Relaxed structures: Hf3Ge2

The amount of Ta in Hf3Ge2 was varied, by putting it in place of one Hf atom (6-fold site) in cells of 40, 20 and 10 atoms. In each cell the atoms and the lattice relaxed.

Hf3Ge2 (P4/mbm), relaxed in SCAN (VASP):
{"group": "P4/mbm", "cell": {"a": 7.093, "c": 3.642}, "sites": [["Ge", "4g", 0.1307, 0.3693, 0], ["Hf", "2a", 0, 0, 0], ["Hf", "4h", 0.1706, 0.6706, 0.5]]}

Hf3Ge2 (P4/mbm), relaxed in MS0 (VASP):
{"group": "P4/mbm", "cell": {"a": 7.104, "c": 3.632}, "sites": [["Ge", "4g", 0.1308, 0.3692, 0], ["Hf", "2a", 0, 0, 0], ["Hf", "4h", 0.1704, 0.6704, 0.5]]}

Ta substituting for Hf (6-fold site) in Hf3Ge2 (P4/mbm), 4.17% Ta, relaxed in r2SCAN (our DFT code):
{"group": "Imm2", "cell": {"a": 10.053, "b": 14.753, "c": 10.047}, "sites": [["Ge", "4d", 0, 0.1231, 0.3676], ["Ge", "4d", 0, 0.1251, 0.6306], ["Ge", "4d", 0, 0.3749, 0.3692], ["Ge", "4d", 0, 0.3749, 0.631], ["Ge", "8e", 0.1299, 0.1242, 0.0012], ["Ge", "8e", 0.1308, 0.3748, 0.0001], ["Hf", "2a", 0, 0, 0.832], ["Hf", "2b", 0, 0.5, 0.1693], ["Hf", "2b", 0, 0.5, 0.8304], ["Hf", "4c", 0.1694, 0.5, 0.4994], ["Hf", "4c", 0.1699, 0, 0.5005], ["Hf", "4d", 0, 0.2498, 0.1699], ["Hf", "4d", 0, 0.2499, 0.8303], ["Hf", "8e", 0.1698, 0.2501, 0.4996], ["Hf", "8e", 0.2487, 0.1229, 0.2495], ["Hf", "8e", 0.2497, 0.1243, 0.7502], ["Ta", "2a", 0, 0, 0.1691]]}

Ta substituting for Hf (6-fold site) in Hf3Ge2 (P4/mbm), 4.17% Ta, relaxed in PBEsol (our DFT code):
{"group": "Imm2", "cell": {"a": 10.009, "b": 14.555, "c": 10.001}, "sites": [["Ge", "4d", 0, 0.123, 0.3679], ["Ge", "4d", 0, 0.1251, 0.6302], ["Ge", "4d", 0, 0.3749, 0.6306], ["Ge", "4d", 0, 0.3749, 0.3695], ["Ge", "8e", 0.1297, 0.1242, 0.0012], ["Ge", "8e", 0.1304, 0.3748, 0.0001], ["Hf", "2a", 0, 0, 0.8311], ["Hf", "2b", 0, 0.5, 0.1699], ["Hf", "2b", 0, 0.5, 0.8298], ["Hf", "4c", 0.17, 0.5, 0.4996], ["Hf", "4c", 0.1704, 0, 0.5005], ["Hf", "4d", 0, 0.2497, 0.1706], ["Hf", "4d", 0, 0.2499, 0.8299], ["Hf", "8e", 0.1704, 0.2501, 0.4994], ["Hf", "8e", 0.249, 0.1231, 0.2496], ["Hf", "8e", 0.2498, 0.1246, 0.7503], ["Ta", "2a", 0, 0, 0.1692]]}

Ta substituting for Hf (6-fold site) in Hf3Ge2 (P4/mbm), 4.17% Ta, relaxed in HSE06 (our DFT code):
{"group": "Imm2", "cell": {"a": 10.062, "b": 14.798, "c": 10.055}, "sites": [["Ge", "4d", 0, 0.1251, 0.3691], ["Ge", "4d", 0, 0.1251, 0.6308], ["Ge", "4d", 0, 0.375, 0.3697], ["Ge", "4d", 0, 0.3769, 0.6325], ["Ge", "8e", 0.1298, 0.3758, 0.9986], ["Ge", "8e", 0.1307, 0.1252, 0.9999], ["Hf", "2a", 0, 0, 0.1695], ["Hf", "2a", 0, 0, 0.831], ["Hf", "2b", 0, 0.5, 0.1676], ["Hf", "4c", 0.1693, 0, 0.5007], ["Hf", "4c", 0.1699, 0.5, 0.4996], ["Hf", "4d", 0, 0.25, 0.1697], ["Hf", "4d", 0, 0.2501, 0.8302], ["Hf", "8e", 0.1697, 0.2499, 0.5004], ["Hf", "8e", 0.2487, 0.3772, 0.7506], ["Hf", "8e", 0.2497, 0.3759, 0.2497], ["Ta", "2b", 0, 0.5, 0.831]]}

Ta substituting for Hf (6-fold site) in Hf3Ge2 (P4/mbm), 8.33% Ta, relaxed in r2SCAN (our DFT code):
{"group": "Imm2", "cell": {"a": 7.346, "b": 10.046, "c": 10.03}, "sites": [["Ge", "4c", 0.2444, 0.5, 0.3675], ["Ge", "4c", 0.249, 0, 0.1308], ["Ge", "8e", 0.2478, 0.37, 0.0013], ["Hf", "2a", 0, 0, 0.3316], ["Hf", "2a", 0, 0, 0.6707], ["Hf", "2b", 0, 0.5, 0.831], ["Hf", "4d", 0, 0.1683, 0.9964], ["Hf", "4d", 0, 0.3293, 0.5027], ["Hf", "8e", 0.2415, 0.2509, 0.2497], ["Ta", "2b", 0, 0.5, 0.1677]]}

Ta substituting for Hf (6-fold site) in Hf3Ge2 (P4/mbm), 8.33% Ta, relaxed in PBEsol (our DFT code):
{"group": "Imm2", "cell": {"a": 7.252, "b": 10.002, "c": 9.982}, "sites": [["Ge", "4c", 0.2442, 0.5, 0.8678], ["Ge", "4c", 0.2489, 0, 0.6305], ["Ge", "8e", 0.2477, 0.3702, 0.5013], ["Hf", "2a", 0, 0, 0.1713], ["Hf", "2a", 0, 0, 0.831], ["Hf", "2b", 0, 0.5, 0.3304], ["Hf", "4d", 0, 0.1688, 0.4964], ["Hf", "4d", 0, 0.3286, 0.0026], ["Hf", "8e", 0.2428, 0.2507, 0.7499], ["Ta", "2b", 0, 0.5, 0.6682]]}

Ta substituting for Hf (6-fold site) in Hf3Ge2 (P4/mbm), 8.33% Ta, relaxed in HSE06 (our DFT code):
{"group": "Imm2", "cell": {"a": 7.369, "b": 10.054, "c": 10.036}, "sites": [["Ge", "4c", 0.2437, 0.5, 0.8675], ["Ge", "4c", 0.2486, 0, 0.6307], ["Ge", "8e", 0.2477, 0.3701, 0.5015], ["Hf", "2a", 0, 0, 0.1709], ["Hf", "2a", 0, 0, 0.8322], ["Hf", "2b", 0, 0.5, 0.3309], ["Hf", "4d", 0, 0.1679, 0.496], ["Hf", "4d", 0, 0.3294, 0.0032], ["Hf", "8e", 0.2392, 0.2509, 0.7497], ["Ta", "2b", 0, 0.5, 0.667]]}

Ta substituting for Hf (6-fold site) in Hf3Ge2 (P4/mbm), 16.7% Ta, relaxed in r2SCAN (our DFT code):
10
Lattice="0 0 3.642 7.0837 -0.0041 0 -0.0041 7.0837 0" pbc="T T T"
Ge 4.47 0.926 0
Ge 0.933 2.644 0
Hf 3.525 3.548 0
Ge 6.184 4.473 0
Ge 2.585 6.129 0
Hf 0.005 7.069 0
Hf 2.337 1.188 1.821
Hf 5.897 2.354 1.821
Ta 1.19 4.734 1.821
Hf 4.728 5.877 1.821

Ta substituting for Hf (6-fold site) in Hf3Ge2 (P4/mbm), 16.7% Ta, relaxed in PBEsol (our DFT code):
10
Lattice="0 0 3.5928 7.0578 -0.0094 0 -0.0094 7.0578 0" pbc="T T T"
Ge 4.452 0.918 0
Ge 0.928 2.632 0
Hf 3.513 3.531 0
Ge 6.157 4.453 0
Ge 2.572 6.106 0
Hf -0.002 7.047 0
Hf 2.323 1.185 1.796
Hf 5.872 2.338 1.796
Ta 1.184 4.718 1.796
Hf 4.709 5.847 1.796

Ta substituting for Hf (6-fold site) in Hf3Ge2 (P4/mbm), 16.7% Ta, relaxed in SCAN (VASP):
10
Lattice="0 0 3.5809 7.0672 -0.0031 0 -0.0031 7.0672 0" pbc="T T T"
Ge 4.462 0.927 0
Ge 0.932 2.635 0
Hf 3.514 3.543 0
Ge 6.167 4.464 0
Ge 2.581 6.116 0
Hf 0.008 7.049 0
Hf 2.328 1.189 1.79
Hf 5.881 2.346 1.79
Ta 1.193 4.728 1.79
Hf 4.721 5.86 1.79

Ta substituting for Hf (6-fold site) in Hf3Ge2 (P4/mbm), 16.7% Ta, relaxed in MS0 (VASP):
10
Lattice="0 0 3.569 7.0679 -0.0087 0 -0.0087 7.0679 0" pbc="T T T"
Ge 4.458 0.92 0
Ge 0.94 2.641 0
Hf 3.521 3.535 0
Ge 6.171 4.47 0
Ge 2.565 6.104 0
Hf -0.003 7.059 0
Hf 2.326 1.183 1.784
Hf 5.883 2.345 1.784
Ta 1.184 4.722 1.784
Hf 4.712 5.855 1.784

Ta substituting for Hf (6-fold site) in Hf3Ge2 (P4/mbm), 16.7% Ta, relaxed in HSE06 (our DFT code):
10
Lattice="0 0 3.647 7.0905 -0.0043 0 -0.0043 7.0905 0" pbc="T T T"
Ge 4.473 0.926 0
Ge 0.936 2.651 0
Hf 3.528 3.552 0
Ge 6.194 4.479 0
Ge 2.586 6.133 0
Hf 0.004 7.075 0
Hf 2.341 1.186 1.824
Hf 5.905 2.357 1.824
Ta 1.189 4.736 1.824
Hf 4.73 5.884 1.824
